Tetragonal ZrOS from first principles

The starting structure is that of TiO2 (I4_1/amd), with Ti replaced by Zr and half of the O replaced by S in one ordered arrangement.

The geometry is from PBEsol (VASP, 520 eV cutoff) under symmetry constraints. Single-point runs followed with r2SCAN+rVV10 (VASP) and RPBE (Quantum ESPRESSO). Values from the machine-learned potential SevenNet-0 follow a separate relaxation.

Computing times, on virtual CPUs of a shared server
Method | k-points | One run
PBEsol (VASP) | 8×8×8 | not given
RPBE (Quantum ESPRESSO) | 8×8×8 | 3.6 min on 2 CPUs
r2SCAN+rVV10 (VASP) | 8×8×8 | not given
SevenNet-0 | n/a | under 1 s on 1 CPU
One run is the wall time to compute the 6-atom cell from scratch, at fixed geometry with those k-points, plus any analysis of its bands, orbitals and charges, which differs between methods.

A machine-learned potential finds that this structure, once disturbed, distorts and gains at least 341 meV per atom. The formation energy's elemental references include the S8 molecule.

data_ZrOS
_symmetry_space_group_name_H-M 'I-4m2'
_symmetry_Int_Tables_number 119
_cell_length_a 4.747
_cell_length_b 4.747
_cell_length_c 9.96
_cell_angle_alpha 90
_cell_angle_beta 90
_cell_angle_gamma 90
loop_
_atom_site_label
_atom_site_fract_x
_atom_site_fract_y
_atom_site_fract_z
O1 0.5 0 0.0389
S1 0 0 0.2469
Zr1 0 0 0
Zr2 0.5 0 0.25

Property | Method and value
Band gap (eV) | PBEsol gives 0.24, r2SCAN+rVV10 gives 0.59, RPBE gives 0.41
Formation energy (eV/atom) | PBEsol gives −1.988, SevenNet-0 gives −1.929
Volume per atom (Å³) | PBEsol gives 18.70, SevenNet-0 gives 19.90
Harmonic-mean electron mass (m_e) | r2SCAN+rVV10 gives 0.217
Harmonic-mean hole mass (m_e) | r2SCAN+rVV10 gives 0.79
Highest TO phonon at Γ (cm⁻¹) | PBEsol gives 501, SevenNet-0 gives 505

At 0 K, PBEsol finds it unstable, with imaginary vibration at the zone centre (down to 347i cm⁻¹).